Relaxed structures: Co2Al5

In Co2Al5, one Al atom in 20 (next to 6 Al and 6 Co) was replaced by Ti, V or Mo. All runs used one cell of 28 atoms, in which the atoms and the lattice relaxed.

Ti substituting for Al (next to 6 Al and 6 Co) in Co2Al5 (P63/mmc), 1 in 20, relaxed in r2SCAN:
{"group": "P-3m1", "cell": {"a": 7.646, "c": 7.538}, "sites": [["Al", "1a", 0, 0, 0], ["Al", "6i", 0.0634, 0.5317, 0.2472], ["Al", "6i", 0.1937, 0.3874, 0.9384], ["Al", "6i", 0.1956, 0.3911, 0.5606], ["Co", "2d", "1/3", "2/3", 0.7508], ["Co", "6i", 0.1266, 0.2533, 0.2492], ["Ti", "1b", 0, 0, 0.5]]}

Ti substituting for Al (next to 6 Al and 6 Co) in Co2Al5 (P63/mmc), 1 in 20, relaxed in PBEsol:
{"group": "P-3m1", "cell": {"a": 7.636, "c": 7.539}, "sites": [["Al", "1a", 0, 0, 0], ["Al", "6i", 0.065, 0.5325, 0.2474], ["Al", "6i", 0.1943, 0.3886, 0.9392], ["Al", "6i", 0.1953, 0.3907, 0.5604], ["Co", "2d", "1/3", "2/3", 0.7502], ["Co", "6i", 0.1266, 0.2531, 0.2493], ["Ti", "1b", 0, 0, 0.5]]}

Ti substituting for Al (next to 6 Al and 6 Co) in Co2Al5 (P63/mmc), 1 in 20, relaxed in r2SCAN+rVV10:
{"group": "P-3m1", "cell": {"a": 7.632, "c": 7.525}, "sites": [["Al", "1a", 0, 0, 0], ["Al", "6i", 0.0638, 0.5319, 0.2473], ["Al", "6i", 0.1938, 0.3875, 0.9385], ["Al", "6i", 0.1957, 0.3914, 0.5604], ["Co", "2d", "1/3", "2/3", 0.7508], ["Co", "6i", 0.1264, 0.2528, 0.2493], ["Ti", "1b", 0, 0, 0.5]]}

Ti substituting for Al (next to 6 Al and 6 Co) in Co2Al5 (P63/mmc), 1 in 20, relaxed in HSE06:
{"group": "P-3m1", "cell": {"a": 7.619, "c": 7.531}, "sites": [["Al", "1a", 0, 0, 0], ["Al", "6i", 0.066, 0.533, 0.7529], ["Al", "6i", 0.1943, 0.3885, 0.0617], ["Al", "6i", 0.1959, 0.3918, 0.4394], ["Co", "2d", "1/3", "2/3", 0.2497], ["Co", "6i", 0.127, 0.2539, 0.7508], ["Ti", "1b", 0, 0, 0.5]]}

V substituting for Al (next to 6 Al and 6 Co) in Co2Al5 (P63/mmc), 1 in 20, relaxed in r2SCAN:
{"group": "P-3m1", "cell": {"a": 7.61, "c": 7.521}, "sites": [["Al", "1a", 0, 0, 0], ["Al", "6i", 0.0632, 0.5316, 0.2489], ["Al", "6i", 0.1934, 0.3869, 0.561], ["Al", "6i", 0.1949, 0.3898, 0.9409], ["Co", "2d", "1/3", "2/3", 0.7495], ["Co", "6i", 0.1247, 0.2495, 0.2515], ["V", "1b", 0, 0, 0.5]]}

V substituting for Al (next to 6 Al and 6 Co) in Co2Al5 (P63/mmc), 1 in 20, relaxed in PBEsol:
{"group": "P-3m1", "cell": {"a": 7.602, "c": 7.526}, "sites": [["Al", "1a", 0, 0, 0], ["Al", "6i", 0.0648, 0.5324, 0.2492], ["Al", "6i", 0.1931, 0.3862, 0.5611], ["Al", "6i", 0.1955, 0.3909, 0.9416], ["Co", "2d", "1/3", "2/3", 0.7489], ["Co", "6i", 0.1248, 0.2495, 0.2514], ["V", "1b", 0, 0, 0.5]]}

V substituting for Al (next to 6 Al and 6 Co) in Co2Al5 (P63/mmc), 1 in 20, relaxed in r2SCAN+rVV10:
{"group": "P-3m1", "cell": {"a": 7.597, "c": 7.509}, "sites": [["Al", "1a", 0, 0, 0], ["Al", "6i", 0.0635, 0.5317, 0.249], ["Al", "6i", 0.1936, 0.3872, 0.5608], ["Al", "6i", 0.195, 0.3899, 0.941], ["Co", "2d", "1/3", "2/3", 0.7496], ["Co", "6i", 0.1245, 0.249, 0.2515], ["V", "1b", 0, 0, 0.5]]}

V substituting for Al (next to 6 Al and 6 Co) in Co2Al5 (P63/mmc), 1 in 20, relaxed in HSE06:
{"group": "P-3m1", "cell": {"a": 7.586, "c": 7.506}, "sites": [["Al", "1a", 0, 0, 0], ["Al", "6i", 0.0651, 0.5325, 0.2491], ["Al", "6i", 0.1937, 0.3874, 0.5609], ["Al", "6i", 0.1956, 0.3913, 0.9412], ["Co", "2d", "1/3", "2/3", 0.7492], ["Co", "6i", 0.1251, 0.2501, 0.2515], ["V", "1b", 0, 0, 0.5]]}

Mo substituting for Al (next to 6 Al and 6 Co) in Co2Al5 (P63/mmc), 1 in 20, relaxed in r2SCAN:
{"group": "P-3m1", "cell": {"a": 7.638, "c": 7.555}, "sites": [["Al", "1a", 0, 0, 0], ["Al", "6i", 0.0612, 0.5306, 0.2471], ["Al", "6i", 0.195, 0.3901, 0.9414], ["Al", "6i", 0.1967, 0.3934, 0.5586], ["Co", "2d", "1/3", "2/3", 0.7522], ["Co", "6i", 0.1261, 0.2522, 0.2487], ["Mo", "1b", 0, 0, 0.5]]}

Mo substituting for Al (next to 6 Al and 6 Co) in Co2Al5 (P63/mmc), 1 in 20, relaxed in PBEsol:
{"group": "P-3m1", "cell": {"a": 7.63, "c": 7.559}, "sites": [["Al", "1a", 0, 0, 0], ["Al", "6i", 0.0633, 0.5316, 0.7527], ["Al", "6i", 0.1955, 0.3911, 0.0581], ["Al", "6i", 0.1961, 0.3923, 0.4412], ["Co", "2d", "1/3", "2/3", 0.2488], ["Co", "6i", 0.1261, 0.2523, 0.7514], ["Mo", "1b", 0, 0, 0.5]]}

Mo substituting for Al (next to 6 Al and 6 Co) in Co2Al5 (P63/mmc), 1 in 20, relaxed in r2SCAN+rVV10:
{"group": "P-3m1", "cell": {"a": 7.625, "c": 7.543}, "sites": [["Al", "1a", 0, 0, 0], ["Al", "6i", 0.0616, 0.5308, 0.2471], ["Al", "6i", 0.195, 0.3901, 0.9415], ["Al", "6i", 0.1969, 0.3937, 0.5584], ["Co", "2d", "1/3", "2/3", 0.7523], ["Co", "6i", 0.1259, 0.2518, 0.2488], ["Mo", "1b", 0, 0, 0.5]]}

Mo substituting for Al (next to 6 Al and 6 Co) in Co2Al5 (P63/mmc), 1 in 20, relaxed in HSE06:
{"group": "P-3m1", "cell": {"a": 7.608, "c": 7.547}, "sites": [["Al", "1a", 0, 0, 0], ["Al", "6i", 0.0632, 0.5316, 0.753], ["Al", "6i", 0.1959, 0.3917, 0.0582], ["Al", "6i", 0.1971, 0.3942, 0.4418], ["Co", "2d", "1/3", "2/3", 0.2481], ["Co", "6i", 0.1262, 0.2523, 0.7514], ["Mo", "1b", 0, 0, 0.5]]}
